Crystal record: Ba6Ti5MnO18 (P3m1)

The starting structure is that of Ba6Ti5PtO18 (P3m1), with Pt replaced by Mn.

VASP relaxed the atoms and the lattice in PBE+U, with PBE PAW potentials (O, Ti_pv, Mn_pv, Ba_sv_GW), a 520 eV cutoff, Gaussian smearing of 0.05 eV, U = 3.9 eV on Mn d and 5×5×2 k-points along the computed cell's own vectors. r2SCAN was run once at that geometry, with no U, from the same starting spins. The spins are collinear and spin–orbit coupling is left out, so no moment has an orbital part. An atom's moment is the part within a sphere round it, so the atoms' moments needn't add up to the cell's. In a test, such moments on V to Ni lay typically 0.2 to 0.4 μB from measured ordered moments.

Computing times, on virtual CPUs of a shared Intel Xeon server
Method | k-points | Work | Runs | Total CPU time
PBE+U (VASP) | 5×5×2 | 1 cell of 30 atoms, relaxed | 2 | 2.4 h
r2SCAN (VASP) | 5×5×2 | 1 cell of 30 atoms, fixed geometry | 1 | 2.2 h
A total includes any relaxation, mostly from another method's geometry, and further runs for band edges, spin states, other properties or references, whose cells and meshes can differ.

The PBE+U formation energy is against the pure elements, each relaxed by the same method but with no U on Mn. It includes the fitted corrections of Wang et al. (2021) that the Materials Project uses: −0.687 eV for each O and −1.668 eV for each Mn. In a test on known compounds, such values lay typically 0.05 eV per atom from measured enthalpies, and over 0.18 in one case of ten. It doesn't show whether the crystal is stable against other compounds.

Net spin moment of the 30-atom cell: PBE+U gives 3.00 μB, r2SCAN gives 3.00 μB
Formation energy: PBE+U gives −3.357 eV/atom
Volume: PBE+U gives 13.53 Å³ per atom

In PBE+U the state given has parallel spins, and a gap at the computed k-points. Its spins started with sizes of 0.6 μB on Ti and 5 μB on Mn. The crystal was relaxed from a start with parallel spins. No other order was tried, so the true one is left open. The relaxation kept the symmetry of the atoms and their starting spins. Any distortions of under 0.02 Å were then averaged out.

The crystal is trigonal, P3m1 (No. 156), with a = 5.760 Å, c = 14.132 Å. These and the sites are of the conventional cell, and the computed one has 30 atoms.

Element | Site | Position | Spin moment in PBE+U (μB) | Spin moment in r2SCAN (μB)
O | 3d | 0.0000, 0.5000, 0.5831 | 0.00 | 0.00
O | 3d | 0.1681, 0.3362, 0.4216 | 0.00 | 0.02
O | 3d | 0.1666, 0.3331, 0.0850 | 0.00 | 0.00
O | 3d | 0.0051, 0.5026, 0.9232 | 0.00 | 0.00
O | 3d | 0.3655, 0.1828, 0.7534 | 0.00 | 0.00
O | 3d | 0.2948, 0.1474, 0.2563 | −0.06 | −0.02
Ti | 1b | 1/3, 2/3, 0.4899 | 0.01 | 0.01
Ti | 1b | 1/3, 2/3, 0.9930 | 0.00 | 0.00
Ti | 1c | 2/3, 1/3, 0.6458 | 0.00 | 0.00
Ti | 1c | 2/3, 1/3, 0.8372 | 0.00 | 0.00
Ti | 1a | 0, 0, 0.1493 | 0.02 | 0.01
Mn | 1a | 0, 0, 0.3405 | 3.11 | 2.87
Ba | 1a | 0, 0, 0.5910 | 0.00 | 0.00
Ba | 1c | 2/3, 1/3, 0.4009 | 0.00 | 0.00
Ba | 1c | 2/3, 1/3, 0.0898 | 0.00 | 0.00
Ba | 1a | 0, 0, 0.9017 | 0.00 | 0.00
Ba | 1b | 1/3, 2/3, 0.7456 | 0.00 | 0.00
Ba | 1b | 1/3, 2/3, 0.2475 | 0.00 | 0.00